Tetragonal HfTiCu from first principles

The starting structure is a calculated one from the Open Quantum Materials Database.

How was it computed?
The DFT code relaxed the cell in r2SCAN, with the DFT code's soft PAW datasets, plane waves to 500 eV, Gaussian smearing of 0.1 eV. A copy was also relaxed with the hybrid HSE06.

Computing times, on virtual CPUs of a shared AMD EPYC server
Method | k-points | One run
r2SCAN | 12×12×4 | 51 s on 1 CPU
r2SCAN+rVV10 | 12×12×4 | 42 s on 1 CPU
HSE06 | 10×10×3 | 42 s on 6 CPUs
HSE12+SOC | 10×10×3 | 1.7 min on 16 CPUs
One run is the wall time to compute the 6-atom cell from scratch, at fixed geometry with those k-points, plus any analysis of its bands, orbitals and charges, which differs between methods.

The plasma energy is the unscreened one, from the bands' slopes on the Fermi surface, which was sampled on a fine grid of its own, and not on the k-mesh. It is not the plasmon's energy, which is shifted by transitions between bands. Among metals that have been measured, Drude fits to optical data mostly come within 10% of such values for simple and noble metals. They are up to about 40% lower for transition metals and their compounds, and lower still for strongly correlated ones. The mean over directions is a root mean square. Spin-orbit coupling can matter with Hf: in tests on metals with 5d elements, it lowered the plasma energy by 5% typically and 17% at most. The resistivity is only the part that phonons cause in a perfect, ordered crystal, by the Boltzmann equation with harmonic phonons and no thermal expansion. In tests, half of 74 compounds measured 1.1 to 2 times r2SCAN's value, or 1.2 to 2.1 times PBEsol's, in part from their defects. A quarter measured more, carbides often several times as much, and a few about a third less than was computed. Spin-orbit coupling is left out, and can matter with Hf: in tests with Ta, W, Re, Ir and Pt, leaving it out put the resistivity 4 to 36% low. The mean over directions is the inverse of the mean conductivity, and is near a polycrystal's value. HSE06 tends to make a metal's bands too wide and its moments too large, so a GGA is often nearer to measurement.

Where are the atoms?
Tetragonal, P4/mmm (No. 123), with a = 3.066 Å, c = 10.767 Å
Ti 2h (1/2, 1/2, 0.1494)
Cu 1a (0, 0, 0), 1d (1/2, 1/2, 1/2)
Hf 2g (0, 0, 0.3329)

What does the calculation predict?
Method | Formation energy (eV/atom) | Volume per atom (Å³) | Resistivity from phonons at 300 K (mean over directions), in μΩ cm | Drude plasma energy (mean over directions), in eV
r2SCAN | −0.117 | 16.87 | 44.5 | 3.07
HSE06 | −0.091 | 17.15 | n/a | n/a

It has no band gap in r2SCAN. It has none in HSE06 or HSE12+SOC either.

What is known of its stability?
At 0 K, r2SCAN finds no imaginary vibration in a supercell of 192 atoms.